Relaxed structures: CsLiTlBi

Films of CsLiTlBi with (11-20) faces were cut to different thicknesses. Each has the bulk's composition, and bare surfaces. Indices refer to the conventional cell of the ordered crystal (R3m). The in-plane lattice was held at the bulk's, and all atoms relaxed.

CsLiTlBi (R3m), relaxed in HSE06:
{"group": "R3m", "cell": {"a": 4.922, "c": 21.795}, "sites": [["Bi", "3a", 0, 0, 0.4647], ["Cs", "3a", 0, 0, 0.0006], ["Li", "3a", 0, 0, 0.805], ["Tl", "3a", 0, 0, 0.2091]]}

The (11-20) surface of CsLiTlBi (R3m), 4.9 Å film, relaxed in HSE06:
8
Lattice="7.8046 0.0812 0 -3.1851 7.9061 0 0 0 15.4422" pbc="T T F"
Tl 2.339 5.619 6.079
Li 2.52 2.257 6.435
Cs 6.086 4.264 6.528
Bi 0.187 7.66 6.866
Bi 1.779 3.707 8.577
Cs 7.678 0.311 8.914
Li 0.927 6.21 9.007
Tl 3.932 1.666 9.363

The (11-20) surface of CsLiTlBi (R3m), 4.9 Å film, relaxed in PBEsol:
8
Lattice="7.5478 0.0005 0 -3.1615 7.8473 0 0 0 15.4422" pbc="T T F"
Tl 2.219 5.497 6.128
Li 2.417 2.271 6.42
Cs 5.822 4.11 6.586
Bi 0.106 7.58 6.81
Bi 1.687 3.657 8.632
Cs 7.402 0.186 8.856
Li 0.837 6.194 9.022
Tl 3.8 1.573 9.314

The (11-20) surface of CsLiTlBi (R3m), 4.9 Å film, relaxed in r2SCAN:
8
Lattice="7.7354 0.0484 0 -3.1903 7.9188 0 0 0 15.4422" pbc="T T F"
Tl 2.302 5.593 6.091
Li 2.484 2.276 6.44
Cs 5.992 4.207 6.541
Bi 0.171 7.677 6.83
Bi 1.767 3.717 8.612
Cs 7.588 0.247 8.901
Li 0.889 6.235 9.002
Tl 3.897 1.633 9.352

The (11-20) surface of CsLiTlBi (R3m), 7.3 Å film, relaxed in HSE06:
12
Lattice="7.8046 0.0812 0 -3.1851 7.9061 0 0 0 17.8844" pbc="T T F"
Cs 6.133 4.009 6.043
Bi 0.444 7.831 6.413
Tl 2.375 5.56 6.616
Li 2.464 2.434 6.93
Tl 4.387 1.629 8.942
Bi 0.968 3.692 8.942
Li 0.446 6.493 8.942
Cs -3.04 7.839 8.942
Li 2.464 2.434 10.955
Tl 2.375 5.56 11.268
Bi 0.444 7.831 11.471
Cs 6.133 4.009 11.841

The (11-20) surface of CsLiTlBi (R3m), 7.3 Å film, relaxed in PBEsol:
12
Lattice="7.5478 0.0005 0 -3.1615 7.8473 0 0 0 17.8844" pbc="T T F"
Cs 5.891 3.936 6.064
Bi 0.375 7.724 6.425
Tl 2.272 5.44 6.676
Li 2.37 2.404 6.863
Tl 4.162 1.613 8.942
Bi 0.879 3.585 8.942
Li 0.376 6.403 8.942
Cs -3.088 7.765 8.942
Li 2.37 2.404 11.021
Tl 2.272 5.44 11.209
Bi 0.375 7.724 11.459
Cs 5.891 3.936 11.82

The (11-20) surface of CsLiTlBi (R3m), 7.3 Å film, relaxed in r2SCAN:
12
Lattice="7.7354 0.0484 0 -3.1903 7.9188 0 0 0 17.8844" pbc="T T F"
Cs 6.062 3.983 6.014
Bi 0.422 7.831 6.411
Tl 2.334 5.535 6.603
Li 2.437 2.432 6.908
Tl 4.325 1.651 8.942
Bi 0.948 3.678 8.942
Li 0.436 6.495 8.942
Cs -3.104 7.821 8.942
Li 2.437 2.432 10.976
Tl 2.334 5.535 11.281
Bi 0.422 7.831 11.473
Cs 6.062 3.983 11.87

The (11-20) surface of CsLiTlBi (R3m), 9.8 Å film, relaxed in HSE06:
16
Lattice="7.8046 0.0812 0 -3.1851 7.9061 0 0 0 20.3266" pbc="T T F"
Cs 6.159 4.06 6.243
Tl 2.348 5.565 6.277
Li 2.567 2.439 6.648
Bi 0.381 7.798 6.583
Cs -3.15 7.905 8.675
Bi 1.394 3.66 8.822
Li 0.553 6.385 8.989
Tl 4.208 1.706 9.164
Tl 2.615 5.659 11.163
Li 2.146 2.432 11.338
Bi -0.198 7.613 11.505
Cs -1.557 3.952 11.651
Bi 1.973 3.845 13.743
Li 0.974 6.392 13.679
Tl 3.94 1.612 14.049
Cs 7.751 0.107 14.084

The (11-20) surface of CsLiTlBi (R3m), 9.8 Å film, relaxed in PBEsol:
16
Lattice="7.5478 0.0005 0 -3.1615 7.8473 0 0 0 20.3266" pbc="T T F"
Cs 5.887 3.971 6.327
Tl 2.208 5.45 6.279
Li 2.447 2.408 6.604
Bi 0.259 7.686 6.581
Cs 4.374 7.818 8.699
Bi 1.356 3.606 8.851
Li 0.529 6.319 8.993
Tl 4.069 1.657 9.11
Tl 2.489 5.581 11.216
Li 2.11 2.395 11.333
Bi -0.225 7.53 11.476
Cs 5.955 3.894 11.627
Bi 1.839 3.762 13.746
Li 0.866 6.332 13.723
Cs 7.468 0.048 14
Tl 3.789 1.527 14.047

The (11-20) surface of CsLiTlBi (R3m), 9.8 Å film, relaxed in r2SCAN:
16
Lattice="7.7354 0.0484 0 -3.1903 7.9188 0 0 0 20.3266" pbc="T T F"
Cs 6.068 4.022 6.231
Tl 2.289 5.527 6.253
Li 2.523 2.434 6.64
Bi 0.378 7.813 6.557
Cs 4.543 7.942 8.649
Bi 1.376 3.661 8.837
Li 0.548 6.396 8.977
Tl 4.177 1.708 9.144
Tl 2.582 5.668 11.182
Li 2.143 2.437 11.349
Bi -0.219 7.621 11.489
Cs 6.138 3.982 11.677
Li 0.928 6.393 13.687
Bi 1.973 3.853 13.769
Cs 7.663 0.063 14.095
Tl 3.884 1.568 14.073
